Computed properties of PdTaF6 (Fm-3m)

The starting structure is a calculated one from the Alexandria database (agm002362892).

How was it computed?
r2SCAN: meta-GGA DFT (our DFT code), gave the structure
PBEsol: plane-wave DFT (our DFT code), relaxed for itself
PET-MAD-S 1.6: machine-learned potential, relaxed for itself

Computing times, on virtual CPUs of a shared Intel Xeon server
Method | k-points | One run
r2SCAN (our DFT code) | 7×7×7 | 33 s on 1 CPU
r2SCAN (VASP) | 7×7×7 | not given
PBEsol (our DFT code) | 7×7×7 | 27 s on 1 CPU
SCAN (VASP) | 7×7×7 | not given
PET-MAD-S 1.6 | n/a | 1.3 s on 1 CPU
PBEsol+DMFT (w2dynamics) | 10×10×10 | not given
One run is the wall time to compute the 8-atom cell from scratch, at fixed geometry with those k-points, plus any analysis of its bands, orbitals and charges, which differs between methods. DMFT's k-points and times are for primitive cells, which can have fewer atoms, and one run covers its bands and all the iterations of its loop.

A machine-learned potential finds that this structure, once disturbed, distorts and gains at least 13 meV per atom. The density of states is a broadened average over interpolated bands, and can be 20% or more from the value at the Fermi level itself. A review of the runs doubts the density of states, as the average over energy may be far from the value at the Fermi level itself, and can even change the other way.

Where are the atoms?
The crystal is cubic (Fm-3m). Its primitive cell in extended XYZ format, in Å:
8
Lattice="0 4.2908 4.2908 4.2908 0 4.2908 4.2908 4.2908 0" pbc="T T T"
F 2.383 4.291 4.291
F 6.199 4.291 4.291
F 4.291 2.383 4.291
F 4.291 6.199 4.291
F 4.291 4.291 2.383
F 4.291 4.291 6.199
Pd 0 0 0
Ta 4.291 4.291 4.291

What is known of its stability?
At 0 K, PBEsol finds almost no stiffness against one strain.

What does the calculation predict?
Property | r2SCAN | PBEsol | PET-MAD-S 1.6
Formation energy (eV/atom) | −2.691 | −2.444 | −2.689
Volume per atom (Å³) | 19.75 | 19.47 | 20.02
Density of states at E_F (states/eV per atom) | 1.11 | 1.04 | n/a

It has no band gap in r2SCAN, and the states at the Fermi level are mainly Pd d. The hybrid HSE06 in our DFT code has no result, as its electronic state failed the program's own checks. The hybrid HISS+SOC in our DFT code has no result, as its electronic state failed the program's own checks. Dynamical mean-field theory (PBEsol+DMFT in w2dynamics; U = 5.2 eV and J = 0.7 eV on Pd d; a static U of 12 eV on F p) describes the paramagnet at 600 K. Such results depend on U and J, and a gap is typically 0.6 eV off. The paramagnet is an insulator, whose states are 94% Pd d just below the gap and 2% just above. It has a gap of about 2.0 eV and unscreened d moments of up to 1.0 μB.